Computed properties of Ba4ZnCd (P4/nmm)

Ba4ZnCd was derived from Ba2Zn (I4/mmm) by making a 2 + 2 superlattice of Zn and Cd (001) planes.

How was it computed?
We optimised the atoms and lattice with plane-wave r2SCAN in VASP, keeping the symmetry. We then ran the hybrid HSE06 (VASP) on the result. For comparison we relaxed it with PBEsol (VASP) and the machine-learned potential PET-OMAD-S.

Computing times, on virtual CPUs of a shared AMD EPYC server
Method | k-points | One run
r2SCAN (VASP) | 8×8×1 | not given
r2SCAN (GPAW) | 8×8×1 | 9.8 min on 8 CPUs
PBEsol (VASP) | 8×8×1 | not given
TASK (VASP) | 8×8×1 | not given
HSE06 (VASP) | 8×8×1 | not given
PET-OMAD-S | n/a | under 1 s on 1 CPU
One run is the wall time to compute the 12-atom cell from scratch, at fixed geometry with those k-points, plus any analysis of its bands, orbitals and charges, which differs between methods. HSE06 (VASP) takes its exact exchange from every second k-point along each axis.

HSE06 tends to make a metal's bands too wide and its moments too large, so a GGA is often nearer to measurement. The density of states is a broadened average over interpolated bands, and can be 20% or more from the value at the Fermi level itself. The k-mesh alone can make changes of about 3% in the density of states, so its trend here is hardly resolved.

Where are the atoms?
The crystal is tetragonal (P4/nmm). Its primitive cell in POSCAR format:
Ba4ZnCd
1.0
4.2138 0 0
0 4.2138 0
0 0 30.544
Cd Zn Ba
2 2 8
Direct
0 0 0.9977
0.5 0.5 0.2523
0 0 0.5022
0.5 0.5 0.7478
0 0 0.1862
0 0 0.6862
0.5 0.5 0.4407
0.5 0.5 0.9315
0.5 0.5 0.0638
0.5 0.5 0.5638
0 0 0.3185
0 0 0.8093

What does the calculation predict?
Property | r2SCAN | HSE06 | PBEsol | PET-OMAD-S
Formation energy (eV/atom) | −0.205 | n/a | −0.173 | −0.144
Volume per atom (Å³) | 45.19 | n/a | 41.67 | 42.03
Bulk modulus (GPa) | n/a | n/a | n/a | 14
Density of states within 0.4 eV of E_F (states/eV per atom) | 0.95 | 0.81 | 1.00 | n/a

It has no band gap in r2SCAN. It has none in HSE06 either. Local-orbital PBEsol in the program SIESTA disagrees on the volume per atom, giving 37.87 Å³.

What is known of its stability?
At 0 K, PET-OMAD-S finds no imaginary vibration in a supercell of 48 atoms.